Relaxed structures: Ga2B2N3P

In Ga2B2N3P, every Ga atom was replaced by Al or In. Each began in the structure of Ga2B2N3P, and the atoms and the lattice relaxed within its symmetry.

Al2B2N3P (Amm2), held on the lattice of Ga2B2N3P, relaxed in PBEsol (VASP):
{"group": "Amm2", "cell": {"a": 3.011, "b": 5.926, "c": 9.056}, "sites": [["Al", "4e", 0.5, 0.2323, 0.2648], ["B", "2a", 0, 0, 0.0042], ["B", "2a", 0, 0, 0.4777], ["N", "2b", 0.5, 0, 0.1061], ["N", "4d", 0, 0.2493, 0.3911], ["P", "2b", 0.5, 0, 0.6002]]}
